Relaxed structures: Ga4TeS3

Shear strain was applied to Ga4TeS3 between [100] and [010]. The strain is the decrease of the right angle between them, in hundredths of a radian. Indices refer to the conventional cell of the ordered crystal (Pm). Only the atoms relaxed in the strained cells.

Ga4TeS3 (Pm), relaxed in HSE06+D3 (VASP):
{"group": "Pm", "cell": {"a": 6.414, "b": 3.726, "c": 8.463, "beta": 104.47}, "sites": [["Ga", "1a", 0.0473, 0, 0.1535], ["Ga", "1a", 0.9441, 0, 0.855], ["Ga", "1b", 0.4644, 0.5, 0.8589], ["Ga", "1b", 0.5522, 0.5, 0.1569], ["S", "1a", 0.7578, 0, 0.2817], ["S", "1b", 0.2556, 0.5, 0.2752], ["S", "1b", 0.7457, 0.5, 0.7333], ["Te", "1a", 0.2328, 0, 0.6856]]}

Ga4TeS3 (Pm), relaxed in rev-vdW-DF2 (VASP):
{"group": "Pm", "cell": {"a": 6.452, "b": 3.753, "c": 8.288, "beta": 104.74}, "sites": [["Ga", "1a", 0.0463, 0, 0.1562], ["Ga", "1a", 0.9431, 0, 0.851], ["Ga", "1b", 0.4647, 0.5, 0.8563], ["Ga", "1b", 0.5539, 0.5, 0.1608], ["S", "1a", 0.7601, 0, 0.2925], ["S", "1b", 0.257, 0.5, 0.283], ["S", "1b", 0.7432, 0.5, 0.7234], ["Te", "1a", 0.2318, 0, 0.6768]]}

Ga4TeS3 (Pm), relaxed in r2SCAN+D3(BJ) (VASP):
{"group": "Pm", "cell": {"a": 6.402, "b": 3.722, "c": 8.292, "beta": 104.55}, "sites": [["Ga", "1a", 0.0462, 0, 0.1555], ["Ga", "1a", 0.9437, 0, 0.853], ["Ga", "1b", 0.4653, 0.5, 0.8573], ["Ga", "1b", 0.5526, 0.5, 0.1588], ["S", "1a", 0.7579, 0, 0.2877], ["S", "1b", 0.2558, 0.5, 0.2792], ["S", "1b", 0.7453, 0.5, 0.7276], ["Te", "1a", 0.2331, 0, 0.681]]}

Ga4TeS3 (Pm), +1.12% shear strain between [100] and [010], relaxed in HSE06+D3 (VASP):
8
Lattice="6.4156 0.0358 -0.0096 0.0209 3.7265 -0.0001 -2.1123 -0.0115 8.1875" pbc="T T T"
Ga 3.222 1.874 1.279
Ga 0.001 3.718 1.259
S 1.072 1.856 2.253
S 4.289 3.738 2.3
Te 0.043 0.016 5.608
S 3.245 1.893 5.996
Ga 4.251 0.029 6.992
Ga 1.175 1.878 7.025

Ga4TeS3 (Pm), +1.12% shear strain between [100] and [010], relaxed in rev-vdW-DF2 (VASP):
8
Lattice="6.4508 0.0361 0.0004 0.021 3.7534 -0.0001 -2.1111 -0.0116 8.0171" pbc="T T T"
Ga 3.244 1.888 1.289
Ga -0.01 3.745 1.252
S 1.072 1.87 2.268
S 4.307 3.766 2.344
Te 0.066 0.016 5.426
S 3.277 1.907 5.801
Ga 4.287 0.029 6.824
Ga 1.2 1.891 6.865

Ga4TeS3 (Pm), +1.12% shear strain between [100] and [010], relaxed in r2SCAN+D3(BJ) (VASP):
8
Lattice="6.4025 0.0358 0.0035 0.0209 3.7224 -0.0001 -2.0916 -0.0115 8.0248" pbc="T T T"
Ga -0.007 3.716 1.247
Ga 3.218 1.874 1.277
S 1.066 1.856 2.242
S 4.274 3.736 2.311
Te 0.067 0.014 5.465
S 3.258 1.89 5.841
Ga 4.257 0.027 6.848
Ga 1.195 1.873 6.882

Ga4TeS3 (Pm), +2.25% shear strain between [100] and [010], relaxed in HSE06+D3 (VASP):
8
Lattice="6.4156 0.072 -0.0096 0.042 3.7265 -0.0001 -2.1123 -0.0234 8.1875" pbc="T T T"
Ga 3.232 1.884 1.279
Ga 0.022 3.709 1.259
S 1.083 1.85 2.253
S 4.31 3.75 2.299
Te 0.042 0.032 5.607
S 3.255 1.924 5.997
Ga 4.251 0.058 6.992
Ga 1.185 1.892 7.025

Ga4TeS3 (Pm), +2.25% shear strain between [100] and [010], relaxed in rev-vdW-DF2 (VASP):
8
Lattice="6.4508 0.0725 0.0004 0.0422 3.7534 -0.0001 -2.1111 -0.0236 8.0171" pbc="T T T"
Ga 3.254 1.898 1.289
Ga 0.012 3.736 1.253
S 1.083 1.863 2.269
S 4.329 3.778 2.344
Te 0.065 0.033 5.425
S 3.287 1.937 5.802
Ga 4.288 0.058 6.824
Ga 1.21 1.906 6.865

Ga4TeS3 (Pm), +2.25% shear strain between [100] and [010], relaxed in r2SCAN+D3(BJ) (VASP):
8
Lattice="6.4025 0.0719 0.0035 0.0419 3.7224 -0.0001 -2.0916 -0.0234 8.0248" pbc="T T T"
Ga 0.015 3.709 1.247
Ga 3.228 1.886 1.276
S 1.077 1.851 2.242
S 4.296 3.749 2.311
Te 0.066 0.028 5.465
S 3.268 1.92 5.842
Ga 4.257 0.056 6.848
Ga 1.204 1.885 6.881

Ga4TeS3 (Pm), +3.38% shear strain between [100] and [010], relaxed in HSE06+D3 (VASP):
8
Lattice="6.4156 0.1082 -0.0096 0.0631 3.7265 -0.0002 -2.1123 -0.0352 8.1875" pbc="T T T"
Ga 3.243 1.895 1.279
Ga 0.044 3.701 1.259
S 1.094 1.843 2.253
S 4.332 3.762 2.299
Te 0.042 0.048 5.607
S 3.265 1.955 5.997
Ga 4.251 0.088 6.992
Ga 1.195 1.906 7.025

Ga4TeS3 (Pm), +3.38% shear strain between [100] and [010], relaxed in rev-vdW-DF2 (VASP):
8
Lattice="6.4508 0.109 0.0004 0.0634 3.7534 -0.0001 -2.1111 -0.0355 8.0171" pbc="T T T"
Ga 3.264 1.91 1.289
Ga 0.033 3.729 1.253
S 1.094 1.857 2.269
S 4.35 3.79 2.343
Te 0.065 0.048 5.425
S 3.298 1.968 5.802
Ga 4.288 0.087 6.824
Ga 1.22 1.919 6.865

Ga4TeS3 (Pm), +3.38% shear strain between [100] and [010], relaxed in r2SCAN+D3(BJ) (VASP):
8
Lattice="6.4025 0.1081 0.0034 0.063 3.7224 0 -2.0916 -0.0352 8.0248" pbc="T T T"
Ga 0.037 3.7 1.247
Ga 3.239 1.896 1.277
S 1.088 1.843 2.242
S 4.318 3.76 2.31
Te 0.065 0.045 5.464
S 3.278 1.951 5.843
Ga 4.257 0.086 6.848
Ga 1.214 1.9 6.881
